Relaxed structures: UGa

The crystal structure of UGa was changed from Cmmm to P-6m2 or Cmcm. The composition was held, and the atoms and the lattice relaxed within each structure's symmetry.

UGa (Cmmm), started as Cmmm, spin-polarized, unstable to distortion according to a learned potential, relaxed in LDA (our DFT code):
{"group": "Cmmm", "cell": {"a": 5.298, "b": 10.611, "c": 5.303}, "sites": [["Ga", "4f", 0.25, 0.25, 0.5], ["Ga", "4l", 0, 0.5, 0.2528], ["U", "2a", 0, 0, 0], ["U", "2d", 0, 0, 0.5], ["U", "4i", 0, 0.2353, 0]]}

UGa (Cmmm), started as Cmmm, spin-polarized, unstable to distortion according to a learned potential, relaxed in r2SCAN (VASP) (doubtful):
{"group": "Cmmm", "cell": {"a": 5.385, "b": 10.864, "c": 5.476}, "sites": [["Ga", "4f", 0.25, 0.25, 0.5], ["Ga", "4l", 0, 0.5, 0.255], ["U", "2a", 0, 0, 0], ["U", "2d", 0, 0, 0.5], ["U", "4i", 0, 0.2365, 0]]}

UGa (Cmmm), started as Cmmm, spin-polarized, unstable to distortion according to a learned potential, relaxed in HSE06 (our DFT code) (doubtful):
{"group": "Cmmm", "cell": {"a": 5.387, "b": 10.721, "c": 5.571}, "sites": [["Ga", "4f", 0.25, 0.25, 0.5], ["Ga", "4l", 0, 0.5, 0.2559], ["U", "2a", 0, 0, 0], ["U", "2d", 0, 0, 0.5], ["U", "4i", 0, 0.2334, 0]]}

UGa (P-6m2), spin-polarized, relaxed in PBEsol (VASP):
{"group": "P-6m2", "cell": {"a": 2.844, "c": 5.187}, "sites": [["Ga", "1b", 0, 0, 0.5], ["U", "1e", "2/3", "1/3", 0]]}

UGa (P-6m2), spin-polarized, relaxed in LDA (our DFT code):
{"group": "P-6m2", "cell": {"a": 2.811, "c": 5.158}, "sites": [["Ga", "1b", 0, 0, 0.5], ["U", "1e", "2/3", "1/3", 0]]}

UGa (P-6m2), spin-polarized, relaxed in r2SCAN (our DFT code) (doubtful):
{"group": "P-6m2", "cell": {"a": 2.908, "c": 5.316}, "sites": [["Ga", "1b", 0, 0, 0.5], ["U", "1e", "2/3", "1/3", 0]]}

UGa (P-6m2), spin-polarized, relaxed in HSE06 (our DFT code) (doubtful):
{"group": "P-6m2", "cell": {"a": 2.898, "c": 5.321}, "sites": [["Ga", "1b", 0, 0, 0.5], ["U", "1e", "2/3", "1/3", 0]]}

UGa (Cmmm), started as Cmcm, spin-polarized, unstable to distortion according to a learned potential, relaxed in PBEsol (VASP):
{"group": "Cmmm", "cell": {"a": 5.35, "b": 10.67, "c": 5.337}, "sites": [["Ga", "4f", 0.25, 0.25, 0.5], ["Ga", "4l", 0, 0.5, 0.2529], ["U", "2a", 0, 0, 0], ["U", "2d", 0, 0, 0.5], ["U", "4i", 0, 0.2351, 0]]}
